Monoclinic RhNi2Al3 from first principles

The starting structure is that of NiAl (Pm-3m), with 1/3 of the Ni replaced by Rh in one ordered arrangement.

The geometry is from PBEsol (VASP, 450 eV cutoff) under symmetry constraints. Values from the machine-learned potential MACE-MPA-0 follow a separate relaxation.

Computing times, on virtual CPUs of a shared server
Method | k-points | One run
PBEsol (VASP) | 7×7×5 | 4.9 min on 2 CPUs
MACE-MPA-0 | n/a | under 1 s on 1 CPU
One run is the wall time to compute the 12-atom cell from scratch, at fixed geometry with those k-points, plus any analysis of its bands, orbitals and charges, which differs between methods.

The density of states is a broadened average over interpolated bands, and can be 20% or more from the value at the Fermi level itself. The properties listed below are for a state with no moment on Ni.

The crystal is monoclinic (C2/m). Its primitive cell in POSCAR format:
RhNi2Al3
1.0
4.167 -2.8459 0.0523
4.167 2.8459 0.0523
-2.005 0 6.1966
Al Ni Rh
6 4 2
Direct
0.9188 0.4085 0.6723
0.7598 0.2402 0
0.5915 0.0812 0.3277
0.4085 0.9188 0.6723
0.2402 0.7598 0
0.0812 0.5915 0.3277
0.9067 0.9067 0.6652
0.7428 0.7428 0.9977
0.2572 0.2572 0.0023
0.0933 0.0933 0.3348
0.5857 0.5857 0.3336
0.4143 0.4143 0.6664

At 0 K, PBEsol finds no imaginary vibration at the zone centre.

Property | PBEsol | MACE-MPA-0
Formation energy (eV/atom) | −0.787 | −0.785
Volume per atom (Å³) | 12.30 | 12.65
Bulk modulus (GPa) | n/a | 177
Density of states within 0.4 eV of E_F (states/eV per atom) | 0.46 | n/a
Highest phonon at Γ (cm⁻¹) | 386 | 350

It has no band gap in PBEsol, and the states at the Fermi level are mainly Ni d and Rh d.